Relaxed structures: Zn2Sn3O8

One point defect at a time was put into Zn2Sn3O8: Zn vacancy (4-fold site); Sn vacancy. The perfect cell has 26 atoms. Its lattice was held, and the atoms relaxed.

A neutral Zn vacancy (4-fold site) in Zn2Sn3O8 (P63mc), 26-atom cell, spin-polarized, relaxed in r2SCAN (VASP):
{"group": "P3m1", "cell": {"a": 6.264, "c": 9.309}, "sites": [["O", "1a", 0, 0, 0.3531], ["O", "1a", 0, 0, 0.8565], ["O", "1b", "1/3", "2/3", 0.1329], ["O", "1c", "2/3", "1/3", 0.6244], ["O", "3d", 0.031, 0.5155, 0.3722], ["O", "3d", 0.1692, 0.3385, 0.6422], ["O", "3d", 0.3371, 0.1685, 0.1381], ["O", "3d", 0.5304, 0.0609, 0.8759], ["Sn", "3d", 0.1663, 0.3325, 0.2411], ["Sn", "3d", 0.3272, 0.1636, 0.7429], ["Zn", "1b", "1/3", "2/3", 0.5353], ["Zn", "1c", "2/3", "1/3", 0.0401], ["Zn", "1c", "2/3", "1/3", 0.4031]]}

A neutral Sn vacancy in Zn2Sn3O8 (P63mc), 26-atom cell, spin-polarized, relaxed in r2SCAN (VASP):
25
Lattice="6.264 0 0 -3.132 5.4248 0 0 0 9.3086" pbc="T T T"
Zn 3.242 1.745 0.278
O 0.065 3.579 1.138
O 1.63 0.848 1.224
O 3.213 3.589 1.224
O 4.742 0.879 1.266
Sn 0.068 1.756 2.216
Sn -1.522 4.495 2.21
Sn 1.645 4.488 2.216
O -3.08 5.394 3.275
O -1.351 2.774 3.434
O 1.478 2.763 3.376
O 0.054 5.208 3.434
Zn 3.191 1.774 3.856
Zn -0.164 3.711 4.953
O 2.93 1.925 5.783
O -1.79 4.65 5.807
O -0.021 2.233 6.335
O 1.188 4.327 6.335
Sn 1.541 0.935 6.901
Sn 3.093 3.623 6.901
O -3.093 5.402 8.059
O 2.976 0.074 8.181
O 1.872 2.536 8.238
O 4.556 2.81 8.181
Zn 0.134 3.539 8.209

A neutral Sn vacancy in Zn2Sn3O8 (P63mc), 26-atom cell, spin-polarized, relaxed in PBEsol (VASP):
25
Lattice="6.2681 0 0 -3.134 5.4283 0 0 0 9.3028" pbc="T T T"
Zn 3.253 1.741 0.243
O 0.056 3.587 1.131
O 4.738 0.883 1.247
O 1.652 0.878 1.257
O 3.2 3.559 1.257
Sn 0.057 1.768 2.209
Sn -1.53 4.502 2.205
Sn 1.632 4.495 2.209
O -3.095 5.406 3.274
O -1.363 2.773 3.444
O 1.443 2.786 3.42
O 0.051 5.222 3.444
Zn 3.173 1.787 3.854
Zn -0.128 3.693 4.929
O 2.909 1.939 5.78
O -1.746 4.627 5.765
O -0.02 2.247 6.359
O 1.178 4.322 6.359
Sn 1.546 0.903 6.915
Sn 3.125 3.638 6.915
O -3.048 5.379 8.014
Zn 0.111 3.555 8.083
O 2.986 0.073 8.199
O 1.871 2.538 8.246
O 4.564 2.806 8.199
